Relaxed structures: IrSn

In IrSn, one Sn atom in 18 was replaced by Mg or W. All runs used one cell of 36 atoms, in which the atoms and the lattice relaxed.

Mg substituting for Sn in IrSn (P-3m1), 1 in 18, relaxed in r2SCAN:
{"group": "R3m", "cell": {"a": 11.942, "c": 16.927}, "sites": [["Ir", "9b", 0.2167, 0.4335, 0.7772], ["Ir", "9b", 0.2181, 0.109, 0.7776], ["Ir", "9b", 0.2198, 0.4395, 0.6141], ["Ir", "9b", 0.2202, 0.1101, 0.2766], ["Ir", "9b", 0.2205, 0.1102, 0.4452], ["Ir", "9b", 0.2209, 0.4419, 0.276], ["Mg", "3a", 0, 0, 0.0331], ["Sn", "3a", 0, 0, 0.3605], ["Sn", "3a", 0, 0, 0.6902], ["Sn", "9b", 0.1078, 0.5539, 0.1942], ["Sn", "9b", 0.1087, 0.2174, 0.866], ["Sn", "9b", 0.1092, 0.2184, 0.1894], ["Sn", "18c", 0.0014, 0.3305, 0.3611]]}

Mg substituting for Sn in IrSn (P-3m1), 1 in 18, relaxed in PBEsol:
{"group": "R3m", "cell": {"a": 11.922, "c": 16.8}, "sites": [["Ir", "9b", 0.2168, 0.4336, 0.7771], ["Ir", "9b", 0.218, 0.109, 0.7776], ["Ir", "9b", 0.2198, 0.4397, 0.6142], ["Ir", "9b", 0.2201, 0.11, 0.2766], ["Ir", "9b", 0.2204, 0.1102, 0.4452], ["Ir", "9b", 0.2209, 0.4419, 0.276], ["Mg", "3a", 0, 0, 0.0328], ["Sn", "3a", 0, 0, 0.3606], ["Sn", "3a", 0, 0, 0.6903], ["Sn", "9b", 0.1079, 0.5539, 0.1942], ["Sn", "9b", 0.1087, 0.2175, 0.866], ["Sn", "9b", 0.1093, 0.2186, 0.1895], ["Sn", "18c", 0.0015, 0.3305, 0.3611]]}

W substituting for Sn in IrSn (P-3m1), 1 in 18, relaxed in r2SCAN:
{"group": "R3m", "cell": {"a": 11.957, "c": 16.858}, "sites": [["Ir", "9b", 0.1824, 0.0912, 0.1066], ["Ir", "9b", 0.2175, 0.1087, 0.9432], ["Ir", "9b", 0.2186, 0.1093, 0.6142], ["Ir", "9b", 0.2197, 0.4394, 0.4474], ["Ir", "9b", 0.2208, 0.4415, 0.11], ["Ir", "9b", 0.2212, 0.4423, 0.9465], ["Sn", "3a", 0, 0, 0.362], ["Sn", "3a", 0, 0, 0.7018], ["Sn", "9b", 0.0982, 0.5491, 0.5213], ["Sn", "9b", 0.1065, 0.5532, 0.8686], ["Sn", "9b", 0.1072, 0.2143, 0.5266], ["Sn", "18c", 0.0069, 0.3361, 0.697], ["W", "3a", 0, 0, 0.0009]]}

W substituting for Sn in IrSn (P-3m1), 1 in 18, relaxed in PBEsol:
{"group": "R3m", "cell": {"a": 11.927, "c": 16.741}, "sites": [["Ir", "9b", 0.1795, 0.0898, 0.7732], ["Ir", "9b", 0.2183, 0.1091, 0.6093], ["Ir", "9b", 0.2184, 0.1092, 0.2813], ["Ir", "9b", 0.2194, 0.4388, 0.1139], ["Ir", "9b", 0.2208, 0.4416, 0.7768], ["Ir", "9b", 0.2212, 0.4424, 0.6133], ["Sn", "3a", 0, 0, 0.0286], ["Sn", "3a", 0, 0, 0.3691], ["Sn", "9b", 0.0971, 0.5485, 0.1874], ["Sn", "9b", 0.1058, 0.5529, 0.5356], ["Sn", "9b", 0.107, 0.214, 0.1936], ["Sn", "18c", 0.0076, 0.3369, 0.3638], ["W", "3a", 0, 0, 0.6657]]}
